Relaxed structures: Ga2Al4As5P

In Ga2Al4As5P, every Ga atom was replaced by B or In. Each began in the structure of Ga2Al4As5P, and the atoms and the lattice relaxed within its symmetry.

Ga2Al4As5P (P3m1), relaxed in WC (GPAW):
{"group": "P3m1", "cell": {"a": 3.984, "c": 19.672}, "sites": [["Al", "1a", 0, 0, 0.8349], ["Al", "1c", "2/3", "1/3", 0.0028], ["Al", "1c", "2/3", "1/3", 0.33], ["Al", "1c", "2/3", "1/3", 0.6668], ["As", "1a", 0, 0, 0.6246], ["As", "1a", 0, 0, 0.9603], ["As", "1c", "2/3", "1/3", 0.1282], ["As", "1c", "2/3", "1/3", 0.4557], ["As", "1c", "2/3", "1/3", 0.7922], ["Ga", "1a", 0, 0, 0.1719], ["Ga", "1a", 0, 0, 0.4991], ["P", "1a", 0, 0, 0.2934]]}

Ga2Al4As5P (P3m1), relaxed in HSE06 (VASP):
{"group": "P3m1", "cell": {"a": 3.978, "c": 19.631}, "sites": [["Al", "1a", 0, 0, 0.8349], ["Al", "1c", "2/3", "1/3", 0.0029], ["Al", "1c", "2/3", "1/3", 0.3302], ["Al", "1c", "2/3", "1/3", 0.6668], ["As", "1a", 0, 0, 0.6245], ["As", "1a", 0, 0, 0.9604], ["As", "1c", "2/3", "1/3", 0.1284], ["As", "1c", "2/3", "1/3", 0.4559], ["As", "1c", "2/3", "1/3", 0.7923], ["Ga", "1a", 0, 0, 0.1718], ["Ga", "1a", 0, 0, 0.499], ["P", "1a", 0, 0, 0.293]]}

Ga2Al4As5P (P3m1), relaxed in LC-ωPBE (VASP):
{"group": "P3m1", "cell": {"a": 3.921, "c": 19.45}, "sites": [["Al", "1a", 0, 0, 0.835], ["Al", "1c", "2/3", "1/3", 0.0036], ["Al", "1c", "2/3", "1/3", 0.3306], ["Al", "1c", "2/3", "1/3", 0.6663], ["As", "1a", 0, 0, 0.6233], ["As", "1a", 0, 0, 0.9604], ["As", "1c", "2/3", "1/3", 0.1292], ["As", "1c", "2/3", "1/3", 0.4563], ["As", "1c", "2/3", "1/3", 0.7917], ["Ga", "1a", 0, 0, 0.1721], ["Ga", "1a", 0, 0, 0.4988], ["P", "1a", 0, 0, 0.2926]]}

B2Al4As5P (P3m1), relaxed in PBEsol (VASP):
{"group": "P3m1", "cell": {"a": 3.757, "c": 19.014}, "sites": [["Al", "1a", 0, 0, 0.8357], ["Al", "1c", "2/3", "1/3", 0.0151], ["Al", "1c", "2/3", "1/3", 0.331], ["Al", "1c", "2/3", "1/3", 0.6567], ["As", "1a", 0, 0, 0.6054], ["As", "1a", 0, 0, 0.9639], ["As", "1c", "2/3", "1/3", 0.1452], ["As", "1c", "2/3", "1/3", 0.4613], ["As", "1c", "2/3", "1/3", 0.7847], ["B", "1a", 0, 0, 0.1806], ["B", "1a", 0, 0, 0.4955], ["P", "1a", 0, 0, 0.2849]]}

B2Al4As5P (P3m1), relaxed in WC (GPAW):
{"group": "P3m1", "cell": {"a": 3.758, "c": 19.02}, "sites": [["Al", "1a", 0, 0, 0.8357], ["Al", "1c", "2/3", "1/3", 0.0151], ["Al", "1c", "2/3", "1/3", 0.331], ["Al", "1c", "2/3", "1/3", 0.6567], ["As", "1a", 0, 0, 0.6054], ["As", "1a", 0, 0, 0.9639], ["As", "1c", "2/3", "1/3", 0.1452], ["As", "1c", "2/3", "1/3", 0.4613], ["As", "1c", "2/3", "1/3", 0.7847], ["B", "1a", 0, 0, 0.1806], ["B", "1a", 0, 0, 0.4956], ["P", "1a", 0, 0, 0.2849]]}

B2Al4As5P (P3m1), relaxed in HSE06 (VASP):
{"group": "P3m1", "cell": {"a": 3.759, "c": 18.97}, "sites": [["Al", "1a", 0, 0, 0.8355], ["Al", "1c", "2/3", "1/3", 0.0145], ["Al", "1c", "2/3", "1/3", 0.3308], ["Al", "1c", "2/3", "1/3", 0.6567], ["As", "1a", 0, 0, 0.606], ["As", "1a", 0, 0, 0.9639], ["As", "1c", "2/3", "1/3", 0.1448], ["As", "1c", "2/3", "1/3", 0.4613], ["As", "1c", "2/3", "1/3", 0.785], ["B", "1a", 0, 0, 0.1804], ["B", "1a", 0, 0, 0.4959], ["P", "1a", 0, 0, 0.2851]]}

B2Al4As5P (P3m1), relaxed in LC-ωPBE (VASP):
{"group": "P3m1", "cell": {"a": 3.701, "c": 18.839}, "sites": [["Al", "1a", 0, 0, 0.836], ["Al", "1c", "2/3", "1/3", 0.0152], ["Al", "1c", "2/3", "1/3", 0.3313], ["Al", "1c", "2/3", "1/3", 0.657], ["As", "1a", 0, 0, 0.6055], ["As", "1a", 0, 0, 0.9639], ["As", "1c", "2/3", "1/3", 0.1449], ["As", "1c", "2/3", "1/3", 0.4614], ["As", "1c", "2/3", "1/3", 0.7848], ["B", "1a", 0, 0, 0.1798], ["B", "1a", 0, 0, 0.4954], ["P", "1a", 0, 0, 0.2847]]}

In2Al4As5P (P3m1), relaxed in r2SCAN (VASP):
{"group": "P3m1", "cell": {"a": 4.074, "c": 20.193}, "sites": [["Al", "1a", 0, 0, 0.835], ["Al", "1c", "2/3", "1/3", 0.3305], ["Al", "1c", "2/3", "1/3", 0.6729], ["Al", "1c", "2/3", "1/3", 0.9966], ["As", "1a", 0, 0, 0.634], ["As", "1a", 0, 0, 0.9572], ["As", "1c", "2/3", "1/3", 0.1178], ["As", "1c", "2/3", "1/3", 0.4519], ["As", "1c", "2/3", "1/3", 0.7953], ["In", "1a", 0, 0, 0.1694], ["In", "1a", 0, 0, 0.5033], ["P", "1a", 0, 0, 0.2963]]}

In2Al4As5P (P3m1), relaxed in PBEsol (VASP):
{"group": "P3m1", "cell": {"a": 4.073, "c": 20.152}, "sites": [["Al", "1a", 0, 0, 0.8349], ["Al", "1c", "2/3", "1/3", 0.33], ["Al", "1c", "2/3", "1/3", 0.6726], ["Al", "1c", "2/3", "1/3", 0.9967], ["As", "1a", 0, 0, 0.6335], ["As", "1a", 0, 0, 0.9575], ["As", "1c", "2/3", "1/3", 0.1185], ["As", "1c", "2/3", "1/3", 0.4519], ["As", "1c", "2/3", "1/3", 0.7952], ["In", "1a", 0, 0, 0.1698], ["In", "1a", 0, 0, 0.503], ["P", "1a", 0, 0, 0.2964]]}

In2Al4As5P (P3m1), relaxed in WC (GPAW):
{"group": "P3m1", "cell": {"a": 4.072, "c": 20.15}, "sites": [["Al", "1a", 0, 0, 0.8349], ["Al", "1c", "2/3", "1/3", 0.33], ["Al", "1c", "2/3", "1/3", 0.6725], ["Al", "1c", "2/3", "1/3", 0.9968], ["As", "1a", 0, 0, 0.6334], ["As", "1a", 0, 0, 0.9575], ["As", "1c", "2/3", "1/3", 0.1186], ["As", "1c", "2/3", "1/3", 0.452], ["As", "1c", "2/3", "1/3", 0.7952], ["In", "1a", 0, 0, 0.1698], ["In", "1a", 0, 0, 0.503], ["P", "1a", 0, 0, 0.2963]]}

In2Al4As5P (P3m1), relaxed in HSE06 (VASP):
{"group": "P3m1", "cell": {"a": 4.075, "c": 20.163}, "sites": [["Al", "1a", 0, 0, 0.835], ["Al", "1c", "2/3", "1/3", 0.3304], ["Al", "1c", "2/3", "1/3", 0.6729], ["Al", "1c", "2/3", "1/3", 0.9966], ["As", "1a", 0, 0, 0.6338], ["As", "1a", 0, 0, 0.9574], ["As", "1c", "2/3", "1/3", 0.1182], ["As", "1c", "2/3", "1/3", 0.4521], ["As", "1c", "2/3", "1/3", 0.7954], ["In", "1a", 0, 0, 0.1692], ["In", "1a", 0, 0, 0.503], ["P", "1a", 0, 0, 0.2962]]}

In2Al4As5P (P3m1), held on the lattice of Ga2Al4As5P, relaxed in r2SCAN (VASP):
{"group": "P3m1", "cell": {"a": 3.977, "c": 19.648}, "sites": [["Al", "1a", 0, 0, 0.8347], ["Al", "1c", "2/3", "1/3", 0.3298], ["Al", "1c", "2/3", "1/3", 0.6729], ["Al", "1c", "2/3", "1/3", 0.9959], ["As", "1a", 0, 0, 0.6344], ["As", "1a", 0, 0, 0.9572], ["As", "1c", "2/3", "1/3", 0.1173], ["As", "1c", "2/3", "1/3", 0.4515], ["As", "1c", "2/3", "1/3", 0.7954], ["In", "1a", 0, 0, 0.17], ["In", "1a", 0, 0, 0.5039], ["P", "1a", 0, 0, 0.2969]]}

In2Al4As5P (P3m1), held on the lattice of Ga2Al4As5P, relaxed in PBEsol (VASP):
{"group": "P3m1", "cell": {"a": 3.977, "c": 19.635}, "sites": [["Al", "1a", 0, 0, 0.8347], ["Al", "1c", "2/3", "1/3", 0.3294], ["Al", "1c", "2/3", "1/3", 0.6726], ["Al", "1c", "2/3", "1/3", 0.9961], ["As", "1a", 0, 0, 0.634], ["As", "1a", 0, 0, 0.9574], ["As", "1c", "2/3", "1/3", 0.1179], ["As", "1c", "2/3", "1/3", 0.4514], ["As", "1c", "2/3", "1/3", 0.7954], ["In", "1a", 0, 0, 0.1704], ["In", "1a", 0, 0, 0.5037], ["P", "1a", 0, 0, 0.297]]}

In2Al4As5P (P3m1), held on the lattice of Ga2Al4As5P, relaxed in WC (GPAW):
{"group": "P3m1", "cell": {"a": 3.984, "c": 19.672}, "sites": [["Al", "1a", 0, 0, 0.8347], ["Al", "1c", "2/3", "1/3", 0.3295], ["Al", "1c", "2/3", "1/3", 0.6724], ["Al", "1c", "2/3", "1/3", 0.9963], ["As", "1a", 0, 0, 0.6338], ["As", "1a", 0, 0, 0.9574], ["As", "1c", "2/3", "1/3", 0.1181], ["As", "1c", "2/3", "1/3", 0.4515], ["As", "1c", "2/3", "1/3", 0.7953], ["In", "1a", 0, 0, 0.1703], ["In", "1a", 0, 0, 0.5036], ["P", "1a", 0, 0, 0.297]]}

In2Al4As5P (P3m1), held on the lattice of Ga2Al4As5P, relaxed in HSE06 (VASP):
{"group": "P3m1", "cell": {"a": 3.98, "c": 19.633}, "sites": [["Al", "1a", 0, 0, 0.8347], ["Al", "1c", "2/3", "1/3", 0.3298], ["Al", "1c", "2/3", "1/3", 0.6728], ["Al", "1c", "2/3", "1/3", 0.996], ["As", "1a", 0, 0, 0.6343], ["As", "1a", 0, 0, 0.9573], ["As", "1c", "2/3", "1/3", 0.1176], ["As", "1c", "2/3", "1/3", 0.4517], ["As", "1c", "2/3", "1/3", 0.7955], ["In", "1a", 0, 0, 0.1698], ["In", "1a", 0, 0, 0.5037], ["P", "1a", 0, 0, 0.2968]]}
